Relaxed structures: InGa3Al2N6

Biaxial strain was applied to InGa3Al2N6 in the (001) plane. Positive strain is tensile. Indices refer to the conventional cell of the ordered crystal (Cm). The atoms and the rest of the lattice relaxed, so that the only stress is the imposed one.

InGa3Al2N6 (Cm), relaxed in r2SCAN (VASP):
{"group": "Cm", "cell": {"a": 16.806, "b": 3.208, "c": 5.21, "beta": 90.09}, "sites": [["Al", "2a", 0.2258, 0, 0.9978], ["Al", "2a", 0.2808, 0.5, 0.4949], ["Ga", "2a", 0.0534, 0.5, 0.0022], ["Ga", "2a", 0.3869, 0.5, 0.998], ["Ga", "2a", 0.4397, 0, 0.4975], ["In", "2a", 0.1143, 0, 0.4996], ["N", "2a", 0.0455, 0.5, 0.3686], ["N", "2a", 0.1154, 0, 0.912], ["N", "2a", 0.2348, 0, 0.3637], ["N", "2a", 0.275, 0.5, 0.8654], ["N", "2a", 0.3856, 0.5, 0.3758], ["N", "2a", 0.4429, 0, 0.8745]]}

InGa3Al2N6 (Cm), relaxed in PBEsol (VASP):
{"group": "Cm", "cell": {"a": 16.774, "b": 3.206, "c": 5.209, "beta": 90.09}, "sites": [["Al", "2a", 0.2257, 0, 0.9977], ["Al", "2a", 0.2808, 0.5, 0.4954], ["Ga", "2a", 0.0533, 0.5, 0.0019], ["Ga", "2a", 0.3871, 0.5, 0.9982], ["Ga", "2a", 0.4398, 0, 0.4978], ["In", "2a", 0.1141, 0, 0.4998], ["N", "2a", 0.0455, 0.5, 0.3679], ["N", "2a", 0.1149, 0, 0.9113], ["N", "2a", 0.2345, 0, 0.3642], ["N", "2a", 0.2754, 0.5, 0.8661], ["N", "2a", 0.3861, 0.5, 0.3753], ["N", "2a", 0.4429, 0, 0.8743]]}

InGa3Al2N6 (Cm), -1% biaxial strain in the (001) plane, relaxed in r2SCAN (VASP):
{"group": "Cm", "cell": {"a": 16.638, "b": 3.176, "c": 5.238, "beta": 90.1}, "sites": [["Al", "2a", 0.2193, 0, 0.5047], ["Al", "2a", 0.2742, 0.5, 0.0014], ["Ga", "2a", 0.0603, 0.5, 0.5015], ["Ga", "2a", 0.1131, 0, 0.0013], ["Ga", "2a", 0.4466, 0, 0.9961], ["In", "2a", 0.3856, 0.5, 0.4972], ["N", "2a", 0.057, 0.5, 0.1268], ["N", "2a", 0.1144, 0, 0.6258], ["N", "2a", 0.225, 0, 0.1362], ["N", "2a", 0.2653, 0.5, 0.6378], ["N", "2a", 0.3847, 0.5, 0.0887], ["N", "2a", 0.4544, 0, 0.6327]]}

InGa3Al2N6 (Cm), -1% biaxial strain in the (001) plane, relaxed in PBEsol (VASP):
{"group": "Cm", "cell": {"a": 16.606, "b": 3.174, "c": 5.237, "beta": 90.11}, "sites": [["Al", "2a", 0.2193, 0, 0.504], ["Al", "2a", 0.2743, 0.5, 0.0014], ["Ga", "2a", 0.0602, 0.5, 0.501], ["Ga", "2a", 0.1129, 0, 0.0008], ["Ga", "2a", 0.4467, 0, 0.9964], ["In", "2a", 0.3858, 0.5, 0.497], ["N", "2a", 0.0571, 0.5, 0.127], ["N", "2a", 0.1139, 0, 0.6263], ["N", "2a", 0.2247, 0, 0.1355], ["N", "2a", 0.2656, 0.5, 0.6375], ["N", "2a", 0.3852, 0.5, 0.0895], ["N", "2a", 0.4544, 0, 0.6334]]}

InGa3Al2N6 (Cm), +1% biaxial strain in the (001) plane, relaxed in r2SCAN (VASP):
{"group": "Cm", "cell": {"a": 16.974, "b": 3.24, "c": 5.181, "beta": 90.06}, "sites": [["Al", "2a", 0.2258, 0, 0.9971], ["Al", "2a", 0.2809, 0.5, 0.4944], ["Ga", "2a", 0.0534, 0.5, 0.0007], ["Ga", "2a", 0.3869, 0.5, 0.997], ["Ga", "2a", 0.4397, 0, 0.4963], ["In", "2a", 0.1142, 0, 0.4964], ["N", "2a", 0.0454, 0.5, 0.3701], ["N", "2a", 0.1154, 0, 0.9128], ["N", "2a", 0.2349, 0, 0.3653], ["N", "2a", 0.275, 0.5, 0.8669], ["N", "2a", 0.3855, 0.5, 0.3773], ["N", "2a", 0.4429, 0, 0.8758]]}

InGa3Al2N6 (Cm), +1% biaxial strain in the (001) plane, relaxed in PBEsol (VASP):
{"group": "Cm", "cell": {"a": 16.941, "b": 3.238, "c": 5.179, "beta": 90.07}, "sites": [["Al", "2a", 0.2257, 0, 0.9969], ["Al", "2a", 0.2808, 0.5, 0.4948], ["Ga", "2a", 0.0533, 0.5, 0.0003], ["Ga", "2a", 0.3871, 0.5, 0.9973], ["Ga", "2a", 0.4398, 0, 0.4967], ["In", "2a", 0.114, 0, 0.4967], ["N", "2a", 0.0455, 0.5, 0.3694], ["N", "2a", 0.1149, 0, 0.9121], ["N", "2a", 0.2346, 0, 0.3659], ["N", "2a", 0.2754, 0.5, 0.8677], ["N", "2a", 0.386, 0.5, 0.3768], ["N", "2a", 0.4428, 0, 0.8756]]}

InGa3Al2N6 (Cm), +2% biaxial strain in the (001) plane, relaxed in r2SCAN (VASP):
{"group": "Cm", "cell": {"a": 17.142, "b": 3.272, "c": 5.151, "beta": 90.05}, "sites": [["Al", "2a", 0.2259, 0, 0.9963], ["Al", "2a", 0.2809, 0.5, 0.4939], ["Ga", "2a", 0.0534, 0.5, 0.9991], ["Ga", "2a", 0.3869, 0.5, 0.9962], ["Ga", "2a", 0.4396, 0, 0.4953], ["In", "2a", 0.1141, 0, 0.4932], ["N", "2a", 0.0454, 0.5, 0.3714], ["N", "2a", 0.1155, 0, 0.9136], ["N", "2a", 0.2349, 0, 0.3668], ["N", "2a", 0.2751, 0.5, 0.8683], ["N", "2a", 0.3855, 0.5, 0.3788], ["N", "2a", 0.4428, 0, 0.877]]}

InGa3Al2N6 (Cm), +2% biaxial strain in the (001) plane, relaxed in PBEsol (VASP):
{"group": "Cm", "cell": {"a": 17.109, "b": 3.27, "c": 5.15, "beta": 90.05}, "sites": [["Al", "2a", 0.2257, 0, 0.996], ["Al", "2a", 0.2809, 0.5, 0.4941], ["Ga", "2a", 0.0533, 0.5, 0.9988], ["Ga", "2a", 0.3871, 0.5, 0.9964], ["Ga", "2a", 0.4398, 0, 0.4956], ["In", "2a", 0.1139, 0, 0.4936], ["N", "2a", 0.0455, 0.5, 0.3708], ["N", "2a", 0.115, 0, 0.913], ["N", "2a", 0.2346, 0, 0.3674], ["N", "2a", 0.2754, 0.5, 0.8691], ["N", "2a", 0.386, 0.5, 0.3783], ["N", "2a", 0.4427, 0, 0.8768]]}

InGa3Al2N6 (Cm), +2% biaxial strain in the (001) plane, other dimensions held, relaxed in r2SCAN (VASP):
{"group": "Cm", "cell": {"a": 17.142, "b": 3.272, "c": 5.21, "beta": 90.09}, "sites": [["Al", "2a", 0.2258, 0, 0.9971], ["Al", "2a", 0.2809, 0.5, 0.4942], ["Ga", "2a", 0.0535, 0.5, 0.0007], ["Ga", "2a", 0.387, 0.5, 0.997], ["Ga", "2a", 0.4398, 0, 0.4961], ["In", "2a", 0.114, 0, 0.4955], ["N", "2a", 0.0455, 0.5, 0.3702], ["N", "2a", 0.1154, 0, 0.9125], ["N", "2a", 0.2348, 0, 0.3657], ["N", "2a", 0.2751, 0.5, 0.8673], ["N", "2a", 0.3855, 0.5, 0.3778], ["N", "2a", 0.4429, 0, 0.876]]}

InGa3Al2N6 (Cm), +2% biaxial strain in the (001) plane, other dimensions held, relaxed in PBEsol (VASP):
{"group": "Cm", "cell": {"a": 17.109, "b": 3.27, "c": 5.209, "beta": 90.09}, "sites": [["Al", "2a", 0.2257, 0, 0.9969], ["Al", "2a", 0.2809, 0.5, 0.4946], ["Ga", "2a", 0.0534, 0.5, 0.0004], ["Ga", "2a", 0.3871, 0.5, 0.9971], ["Ga", "2a", 0.4399, 0, 0.4963], ["In", "2a", 0.1138, 0, 0.4959], ["N", "2a", 0.0456, 0.5, 0.3696], ["N", "2a", 0.1149, 0, 0.9119], ["N", "2a", 0.2345, 0, 0.3664], ["N", "2a", 0.2754, 0.5, 0.8681], ["N", "2a", 0.386, 0.5, 0.3772], ["N", "2a", 0.4428, 0, 0.8757]]}
